Relaxed structures: PtAgBi2O6

In PtAgBi2O6, one O atom in 18 (4-fold site) was replaced by N or P. All runs used one cell of 30 atoms, in which the atoms and the lattice relaxed.

N substituting for O (4-fold site) in PtAgBi2O6 (R3), 1 in 18, relaxed in PBEsol:
30
Lattice="2.8356 4.9864 -0.0266 2.8444 -4.9917 -0.0015 0.075 0.0392 -15.3201" pbc="T T T"
Ag 0.116 0.057 -15.198
O 3.799 -2.907 -14.942
O 1.384 -1.725 -14.916
O 3.617 -0.219 -14.931
Bi 2.949 1.691 -13.843
Pt 2.942 -1.624 -13.675
O 2.042 -3.061 -12.619
O 4.649 -1.727 -12.616
O 2.155 -0.114 -12.605
Bi 0.118 -0.008 -11.63
Ag 2.945 1.739 -9.96
N 0.827 -1.297 -9.774
O 4.097 -0.098 -9.755
O 3.597 -3.566 -9.692
Bi 2.813 -1.661 -8.737
Pt 5.692 -0.022 -8.544
O 4.67 -1.39 -7.491
O 2.134 -3.37 -7.441
O 1.698 -0.168 -7.434
Bi 2.848 1.675 -6.584
Ag 2.868 -1.643 -5.076
O 3.689 0.386 -4.769
O 3.527 3.061 -4.756
O 1.291 1.578 -4.728
Bi 2.85 4.991 -3.673
Pt 2.85 1.673 -3.489
O 1.941 0.232 -2.425
O 4.562 1.576 -2.441
O 2.094 3.194 -2.416
Bi 2.861 -1.658 -1.468

N substituting for O (4-fold site) in PtAgBi2O6 (R3), 1 in 18, relaxed in r2SCAN:
30
Lattice="2.8141 4.9768 -0.0408 2.8313 -4.9869 -0.001 0.1102 0.061 -15.5619" pbc="T T T"
O 3.842 -2.879 -15.144
O 1.39 -1.717 -15.105
O 3.629 -0.164 -15.128
Bi 2.973 1.712 -14.049
Pt 2.965 -1.596 -13.883
O 2.081 -3.048 -12.82
O 4.687 -1.693 -12.816
O 2.157 -0.09 -12.797
Bi 0.162 0.007 -11.785
Ag 2.941 1.737 -10.271
N 0.878 -1.268 -9.914
O 4.061 -0.126 -9.88
O 3.575 -3.513 -9.795
Bi 2.805 -1.65 -8.86
Pt 5.666 -0.015 -8.68
O 4.641 -1.41 -7.634
O 2.114 -3.328 -7.547
O 1.724 -0.168 -7.549
Bi 2.841 1.673 -6.646
Ag 2.863 -1.644 -5.316
O 3.692 0.403 -4.844
O 1.274 1.55 -4.776
O 3.488 3.071 -4.818
Bi 2.837 4.982 -3.737
Pt 2.838 1.67 -3.537
O 1.96 0.199 -2.459
O 4.565 1.603 -2.476
O 2.052 3.177 -2.438
Bi 2.857 -1.659 -1.462
Ag 0.047 0.018 -0.149

P substituting for O (4-fold site) in PtAgBi2O6 (R3), 1 in 18, relaxed in PBEsol:
30
Lattice="2.8346 4.9693 -0.1671 2.9039 -5.0089 0.1821 -0.0401 0.5342 -15.4665" pbc="T T T"
Ag 2.858 -4.258 -15.165
O 3.692 -2.191 -15.056
O 1.25 -1.025 -15.054
O 3.478 0.488 -15.112
Bi 2.796 2.419 -14.103
Pt 2.817 -0.898 -13.817
O 1.987 -2.381 -12.765
O 4.518 -0.927 -12.76
O 1.979 0.619 -12.733
Bi 2.781 -4.243 -11.646
Ag 2.871 1.407 -10.584
P 3.655 3.599 -10.308
O 0.833 1.455 -9.583
O 4.085 -0.085 -9.517
Pt 2.863 4.948 -8.642
Bi 2.921 -1.681 -8.525
O 1.721 -0.199 -7.371
O 4.75 -1.384 -7.345
O 2.246 -3.233 -7.131
Bi 2.895 1.696 -6.606
Ag 2.894 -1.63 -5.053
O 3.673 0.429 -4.755
O 1.293 1.658 -4.768
O 3.543 3.109 -4.811
Bi 5.713 0.071 -3.664
Pt 2.835 1.761 -3.522
O 4.548 1.659 -2.47
O 2.077 3.33 -2.523
O 1.881 0.361 -2.445
Bi 2.856 -1.505 -1.45

P substituting for O (4-fold site) in PtAgBi2O6 (R3), 1 in 18, relaxed in r2SCAN:
30
Lattice="2.8261 4.9462 -0.1829 2.8973 -4.9873 0.1876 -0.0112 0.5531 -15.8079" pbc="T T T"
Ag 2.882 -4.21 -15.617
O 3.445 0.557 -15.476
O 3.781 -2.114 -15.424
O 1.281 -1.059 -15.407
Bi 2.831 2.447 -14.413
Pt 2.851 -0.862 -14.168
O 2.102 -2.413 -13.12
O 4.563 -0.778 -13.104
O 1.935 0.601 -13.041
Bi 2.821 -4.16 -11.929
Ag 2.862 1.373 -10.849
P 3.665 3.589 -10.471
O 0.877 1.465 -9.677
O 4.052 -0.071 -9.631
Pt 2.86 4.921 -8.796
Bi 2.925 -1.685 -8.685
O 4.727 -1.398 -7.488
O 1.743 -0.222 -7.503
O 2.228 -3.213 -7.26
Bi 2.891 1.68 -6.722
Ag 2.886 -1.626 -5.295
O 3.516 3.117 -4.904
O 3.691 0.432 -4.843
O 1.275 1.629 -4.844
Bi 5.701 0.075 -3.741
Pt 2.828 1.757 -3.611
O 4.556 1.663 -2.557
O 2.055 3.331 -2.609
O 1.877 0.347 -2.523
Bi 2.854 -1.492 -1.459
